Relaxed structures: WTi2VSi4

Biaxial strain was applied to WTi2VSi4 in the (001) plane. Positive strain is tensile. Indices refer to the conventional cell of the ordered crystal (Pmm2). The atoms and the rest of the lattice relaxed, so that the only stress is the imposed one.

WTi2VSi4 (Pmm2), -0.75% biaxial strain in the (001) plane, relaxed in PBE (VASP):
{"group": "Pmm2", "cell": {"a": 3.1, "b": 7.83, "c": 4.742}, "sites": [["Si", "2g", 0, 0.2474, 0.6259], ["Si", "2h", 0.5, 0.2595, 0.1109], ["Ti", "1a", 0, 0, 0.9875], ["Ti", "1d", 0.5, 0.5, 0.4878], ["V", "1b", 0, 0.5, 0.9788], ["W", "1c", 0.5, 0, 0.4781]]}

WTi2VSi4 (Pmm2), -1.5% biaxial strain in the (001) plane, relaxed in PBE (VASP):
{"group": "Pmm2", "cell": {"a": 3.077, "b": 7.771, "c": 4.788}, "sites": [["Si", "2g", 0, 0.2474, 0.6282], ["Si", "2h", 0.5, 0.2595, 0.1127], ["Ti", "1a", 0, 0, 0.986], ["Ti", "1d", 0.5, 0.5, 0.485], ["V", "1b", 0, 0.5, 0.9771], ["W", "1c", 0.5, 0, 0.4761]]}

WTi2VSi4 (Pmm2), -2.25% biaxial strain in the (001) plane, relaxed in PBE (VASP):
{"group": "Pmm2", "cell": {"a": 3.053, "b": 7.712, "c": 4.84}, "sites": [["Si", "2g", 0, 0.2474, 0.6306], ["Si", "2h", 0.5, 0.2594, 0.1145], ["Ti", "1a", 0, 0, 0.9842], ["Ti", "1d", 0.5, 0.5, 0.4821], ["V", "1b", 0, 0.5, 0.9754], ["W", "1c", 0.5, 0, 0.474]]}

WTi2VSi4 (Pmm2), -2.25% biaxial strain in the (001) plane, other dimensions held, relaxed in PBE (VASP):
{"group": "Pmm2", "cell": {"a": 3.053, "b": 7.712, "c": 4.699}, "sites": [["Si", "2g", 0, 0.2486, 0.6264], ["Si", "2h", 0.5, 0.2593, 0.1102], ["Ti", "1a", 0, 0, 0.9875], ["Ti", "1d", 0.5, 0.5, 0.4869], ["V", "1b", 0, 0.5, 0.9797], ["W", "1c", 0.5, 0, 0.4787]]}
